NbTaSnSe6 (P3m1)

This crystal was built from HfTaSnSe6 (P3m1; itself made from SnSe2 by substitution) by replacing Hf by Zr, then replacing Zr by Nb.

Our DFT code relaxed the cell in r2SCAN+rVV10, with our DFT code's soft PAW datasets, plane waves to 500 eV, Gaussian smearing of 0.1 eV. A copy was also relaxed with rVV10 (our DFT code) and LDA (GPAW).

Computing times, on virtual CPUs of a shared AMD EPYC server
Method | k-points | One run
r2SCAN+rVV10 (our DFT code) | 10×10×2 | 68 s on 1 CPU
rVV10 (our DFT code) | 10×10×2 | 46 s on 1 CPU
LDA (GPAW) | 10×10×2 | not given
HSE06 (our DFT code) | 10×10×2 | 75 s on 8 CPUs
PBEsol+DMFT (w2dynamics) | 10×10×2 | not given
One run is the wall time to compute the 9-atom cell from scratch, at fixed geometry with those k-points, plus any analysis of its bands, orbitals and charges, which differs between methods. DMFT's k-points and times are for primitive cells, which can have fewer atoms, and one run covers its bands and all the iterations of its loop.

The density of states is a broadened average over interpolated bands, and can be 20% or more from the value at the Fermi level itself.

Formation energy (eV/atom): r2SCAN+rVV10 gives −0.729, rVV10 gives −0.551
Volume per atom (Å³): r2SCAN+rVV10 gives 23.51, rVV10 gives 24.22, LDA gives 21.74
Bulk modulus (GPa): rVV10 gives 40
Density of states at E_F (states/eV per atom): r2SCAN+rVV10 gives 0.46, rVV10 gives 0.51, LDA gives 0.46
Shear modulus (GPa): rVV10 gives 23
Highest phonon at Γ (cm⁻¹): r2SCAN+rVV10 gives 291, rVV10 gives 268

It has no band gap in r2SCAN+rVV10, and the states at the Fermi level are mainly Nb d, Ta d and Se p. It has none in HSE06 either. Dynamical mean-field theory (PBEsol+DMFT in w2dynamics; U = 3 eV and J = 0.48 eV on Nb d; a static U of 3 eV on Se p) describes the paramagnet at 600 K. Such results depend on U and J, and some true Mott insulators stay metals. The paramagnet is a Fermi liquid. It has a mass enhancement of 1.1 and no large unscreened d moment.

At 0 K, r2SCAN+rVV10 finds no imaginary vibration at the zone centre.

Trigonal, P3m1 (No. 156), with a = 3.612 Å, c = 18.726 Å
Se 1c (2/3, 1/3, 0.2499), 1b (1/3, 2/3, 0.0884), 1c (2/3, 1/3, 0.5802), 1b (1/3, 2/3, 0.4200), 1c (2/3, 1/3, 0.9125), 1b (1/3, 2/3, 0.7490)
Sn 1a (0, 0, 0.0005)
Nb 1a (0, 0, 0.3349)
Ta 1a (0, 0, 0.6646)